Relaxed structures: KBa2TlI6

In KBa2TlI6, one Ba atom in 8 (site 1 of 2) was replaced by Na or Cs. All runs used one cell of 40 atoms, in which the atoms and the lattice relaxed.

KBa2TlI6 (R3), relaxed in HSE06 (our DFT code):
{"group": "R3", "cell": {"a": 8.892, "c": 23.296}, "sites": [["Ba", "3a", 0, 0, 0.2965], ["Ba", "3a", 0, 0, 0.7971], ["I", "9b", 0.016, 0.7122, 0.3945], ["I", "9b", 0.0169, 0.3051, 0.8939], ["K", "3a", 0, 0, 0.0005], ["Tl", "3a", 0, 0, 0.4983]]}

KBa2TlI6 (R3), relaxed in PBEsol (our DFT code):
{"group": "R3", "cell": {"a": 8.762, "c": 22.464}, "sites": [["Ba", "3a", 0, 0, 0.2936], ["Ba", "3a", 0, 0, 0.795], ["I", "9b", 0.0092, 0.3001, 0.8943], ["I", "9b", 0.0116, 0.7138, 0.3953], ["K", "3a", 0, 0, 0.0018], ["Tl", "3a", 0, 0, 0.4985]]}

KBa2TlI6 (R3), relaxed in CAM-B3LYP (VASP):
{"group": "R3", "cell": {"a": 8.906, "c": 23.459}, "sites": [["Ba", "3a", 0, 0, 0.2976], ["Ba", "3a", 0, 0, 0.7977], ["I", "9b", 0.0138, 0.7068, 0.394], ["I", "9b", 0.0168, 0.306, 0.8944], ["K", "3a", 0, 0, 0.9994], ["Tl", "3a", 0, 0, 0.4979]]}

Na substituting for Ba (site 1 of 2) in KBa2TlI6 (R3), 1 in 8, spin-polarized, relaxed in HSE06 (our DFT code):
{"group": "R3", "cell": {"a": 17.594, "c": 23.208}, "sites": [["Ba", "3a", 0, 0, 0.2004], ["Ba", "9b", 0.1656, 0.8301, 0.5342], ["Ba", "9b", 0.1688, 0.8293, 0.0364], ["I", "9b", 0.0022, 0.6505, 0.6047], ["I", "9b", 0.0085, 0.8534, 0.1036], ["I", "9b", 0.0087, 0.3558, 0.1057], ["I", "9b", 0.0126, 0.8449, 0.4427], ["I", "9b", 0.014, 0.1923, 0.9408], ["I", "9b", 0.015, 0.1476, 0.6053], ["I", "9b", 0.1711, 0.4859, 0.9364], ["I", "9b", 0.1783, 0.1549, 0.771], ["K", "3a", 0, 0, 0.9974], ["K", "9b", 0.1671, 0.3405, 0.3322], ["Na", "3a", 0, 0, 0.714], ["Tl", "3a", 0, 0, 0.5206], ["Tl", "9b", 0.0045, 0.5032, 0.4993]]}

Na substituting for Ba (site 1 of 2) in KBa2TlI6 (R3), 1 in 8, spin-polarized, relaxed in PBEsol (our DFT code):
{"group": "R3", "cell": {"a": 17.338, "c": 22.426}, "sites": [["Ba", "3a", 0, 0, 0.2026], ["Ba", "9b", 0.1661, 0.8297, 0.5364], ["Ba", "9b", 0.1674, 0.8282, 0.0387], ["I", "9b", 0.0048, 0.8525, 0.1034], ["I", "9b", 0.0071, 0.3545, 0.1064], ["I", "9b", 0.0165, 0.1475, 0.6078], ["I", "9b", 0.0175, 0.8485, 0.4404], ["I", "9b", 0.0176, 0.1932, 0.9402], ["I", "9b", 0.0192, 0.6846, 0.9363], ["I", "9b", 0.1689, 0.4825, 0.9355], ["I", "9b", 0.1763, 0.6888, 0.4376], ["K", "3a", 0, 0, 0.9963], ["K", "9b", 0.1661, 0.3408, 0.3314], ["Na", "3a", 0, 0, 0.7128], ["Tl", "3a", 0, 0, 0.5178], ["Tl", "9b", 0.004, 0.5031, 0.499]]}

Na substituting for Ba (site 1 of 2) in KBa2TlI6 (R3), 1 in 8, spin-polarized, relaxed in r2SCAN (our DFT code):
{"group": "R3", "cell": {"a": 17.547, "c": 23.059}, "sites": [["Ba", "3a", 0, 0, 0.2007], ["Ba", "9b", 0.166, 0.8299, 0.5348], ["Ba", "9b", 0.1676, 0.8283, 0.0363], ["I", "9b", 0.0055, 0.8514, 0.103], ["I", "9b", 0.0083, 0.3539, 0.1063], ["I", "9b", 0.0146, 0.1483, 0.6071], ["I", "9b", 0.0147, 0.1904, 0.9406], ["I", "9b", 0.0151, 0.8467, 0.4409], ["I", "9b", 0.0165, 0.682, 0.937], ["I", "9b", 0.169, 0.4853, 0.936], ["I", "9b", 0.1771, 0.1547, 0.7708], ["K", "3a", 0, 0, 0.9984], ["K", "9b", 0.1661, 0.3404, 0.3338], ["Na", "3a", 0, 0, 0.7116], ["Tl", "3a", 0, 0, 0.5201], ["Tl", "9b", 0.0051, 0.5037, 0.4995]]}

Na substituting for Ba (site 1 of 2) in KBa2TlI6 (R3), 1 in 8, spin-polarized, relaxed in CAM-B3LYP (VASP):
{"group": "R3", "cell": {"a": 17.613, "c": 23.33}, "sites": [["Ba", "3a", 0, 0, 0.2002], ["Ba", "9b", 0.1654, 0.8294, 0.5331], ["Ba", "9b", 0.1694, 0.8301, 0.0354], ["I", "9b", 0.002, 0.6518, 0.6053], ["I", "9b", 0.0071, 0.3552, 0.1045], ["I", "9b", 0.0087, 0.8529, 0.1037], ["I", "9b", 0.0111, 0.8432, 0.4429], ["I", "9b", 0.0119, 0.1888, 0.9412], ["I", "9b", 0.0132, 0.1481, 0.6046], ["I", "9b", 0.1692, 0.4875, 0.937], ["I", "9b", 0.1764, 0.1546, 0.7698], ["K", "3a", 0, 0, 0.9993], ["K", "9b", 0.1682, 0.341, 0.333], ["Na", "3a", 0, 0, 0.7168], ["Tl", "3a", 0, 0, 0.5229], ["Tl", "9b", 0.0044, 0.5029, 0.4996]]}

Cs substituting for Ba (site 1 of 2) in KBa2TlI6 (R3), 1 in 8, spin-polarized, relaxed in HSE06 (our DFT code):
{"group": "R3", "cell": {"a": 17.703, "c": 23.559}, "sites": [["Ba", "3a", 0, 0, 0.2023], ["Ba", "9b", 0.0038, 0.5032, 0.2016], ["Ba", "9b", 0.1659, 0.3366, 0.038], ["Cs", "3a", 0, 0, 0.718], ["I", "9b", 0.0025, 0.3556, 0.1029], ["I", "9b", 0.0095, 0.6512, 0.6082], ["I", "9b", 0.0104, 0.8445, 0.4411], ["I", "9b", 0.0113, 0.1909, 0.9405], ["I", "9b", 0.013, 0.8574, 0.1072], ["I", "9b", 0.1434, 0.6857, 0.4368], ["I", "9b", 0.1472, 0.004, 0.5925], ["I", "9b", 0.1769, 0.489, 0.9411], ["K", "3a", 0, 0, 0.0009], ["K", "9b", 0.0026, 0.5024, 0.998], ["Tl", "3a", 0, 0, 0.5112], ["Tl", "9b", 0.1673, 0.8305, 0.8376]]}

Cs substituting for Ba (site 1 of 2) in KBa2TlI6 (R3), 1 in 8, spin-polarized, relaxed in PBEsol (our DFT code):
{"group": "R3", "cell": {"a": 17.425, "c": 22.791}, "sites": [["Ba", "3a", 0, 0, 0.2042], ["Ba", "9b", 0.0034, 0.5021, 0.2032], ["Ba", "9b", 0.1661, 0.335, 0.0416], ["Cs", "3a", 0, 0, 0.7184], ["I", "9b", 0.006, 0.854, 0.1072], ["I", "9b", 0.0096, 0.65, 0.6083], ["I", "9b", 0.0138, 0.1916, 0.9411], ["I", "9b", 0.0156, 0.8462, 0.4383], ["I", "9b", 0.0209, 0.3347, 0.436], ["I", "9b", 0.141, 0.6854, 0.4355], ["I", "9b", 0.1484, 0.0071, 0.5915], ["I", "9b", 0.1772, 0.486, 0.9418], ["K", "3a", 0, 0, 0.0004], ["K", "9b", 0.0037, 0.5022, 0.9962], ["Tl", "3a", 0, 0, 0.5071], ["Tl", "9b", 0.1669, 0.8316, 0.8389]]}

Cs substituting for Ba (site 1 of 2) in KBa2TlI6 (R3), 1 in 8, spin-polarized, relaxed in r2SCAN (our DFT code):
{"group": "R3", "cell": {"a": 17.659, "c": 23.402}, "sites": [["Ba", "3a", 0, 0, 0.2027], ["Ba", "9b", 0.0037, 0.503, 0.2019], ["Ba", "9b", 0.1664, 0.3358, 0.0385], ["Cs", "3a", 0, 0, 0.7185], ["I", "9b", 0.0008, 0.3536, 0.1026], ["I", "9b", 0.0075, 0.651, 0.6076], ["I", "9b", 0.0092, 0.8547, 0.107], ["I", "9b", 0.0114, 0.1889, 0.9406], ["I", "9b", 0.0124, 0.8458, 0.4395], ["I", "9b", 0.141, 0.684, 0.4358], ["I", "9b", 0.1496, 0.0062, 0.5933], ["I", "9b", 0.1757, 0.4885, 0.9412], ["K", "3a", 0, 0, 0.0019], ["K", "9b", 0.0033, 0.5024, 0.9987], ["Tl", "3a", 0, 0, 0.511], ["Tl", "9b", 0.1679, 0.8315, 0.8384]]}

Cs substituting for Ba (site 1 of 2) in KBa2TlI6 (R3), 1 in 8, spin-polarized, relaxed in CAM-B3LYP (VASP):
{"group": "R3", "cell": {"a": 17.739, "c": 23.621}, "sites": [["Ba", "3a", 0, 0, 0.2021], ["Ba", "9b", 0.0039, 0.5037, 0.2013], ["Ba", "9b", 0.1658, 0.3366, 0.0369], ["Cs", "3a", 0, 0, 0.7175], ["I", "9b", 0.0024, 0.3553, 0.1025], ["I", "9b", 0.0078, 0.6524, 0.6086], ["I", "9b", 0.0093, 0.8446, 0.4412], ["I", "9b", 0.0095, 0.1878, 0.9409], ["I", "9b", 0.0129, 0.8569, 0.1069], ["I", "9b", 0.1439, 0.6848, 0.4363], ["I", "9b", 0.1485, 0.0049, 0.5932], ["I", "9b", 0.1748, 0.4899, 0.9411], ["K", "3a", 0, 0, 0.0017], ["K", "9b", 0.0017, 0.5018, 0.999], ["Tl", "3a", 0, 0, 0.5128], ["Tl", "9b", 0.1676, 0.8312, 0.8372]]}
